NbCo6Ge6 (P6/mmm)

This crystal was built from HfCo6Ge6 (P6/mmm) by replacing Hf by Nb.

Method
We optimised the atoms and lattice with plane-wave PBEsol in GPAW, keeping the symmetry. For comparison we relaxed it with the machine-learned potential MACE-MPA-0.

Computing times, on virtual CPUs of a shared server
Method | k-points | One run
PBEsol (GPAW) | 8×8×4 | 2.2 min on 6 CPUs
MACE-MPA-0 | n/a | under 1 s on 1 CPU
One run is the wall time to compute the 13-atom cell from scratch, at fixed geometry with those k-points, plus any analysis of its bands, orbitals and charges, which differs between methods.

The density of states is a broadened average over interpolated bands, and can be 20% or more from the value at the Fermi level itself. The properties listed below are for a state with no moment on Co.

Properties
Property | Method and value
Formation energy (eV/atom) | PBEsol gives −0.330, MACE-MPA-0 gives −0.224
Volume per atom (Å³) | PBEsol gives 12.58, MACE-MPA-0 gives 13.13
Bulk modulus (GPa) | MACE-MPA-0 gives 176
Density of states within 0.4 eV of E_F (states/eV per atom) | PBEsol gives 0.76

It has no band gap in PBEsol, and the states at the Fermi level are mainly Co d.

Stability
At 0 K, MACE-MPA-0 finds it unstable, with imaginary vibration at the zone centre (down to 39i cm⁻¹).

Structure
The crystal is hexagonal (P6/mmm). Its primitive cell in extended XYZ format, in Å:
13
Lattice="2.4804 0 4.2962 2.4804 0 -4.2962 0 7.676 0" pbc="T T T"
Co 2.48 5.764 0
Co 1.24 5.764 2.148
Co 1.24 5.764 -2.148
Co 2.48 1.912 0
Co 1.24 1.912 2.148
Co 1.24 1.912 -2.148
Ge 2.48 0 1.432
Ge 2.48 0 -1.432
Ge 2.48 3.838 1.432
Ge 2.48 3.838 -1.432
Ge 0 5.103 0
Ge 0 2.573 0
Nb 0 0 0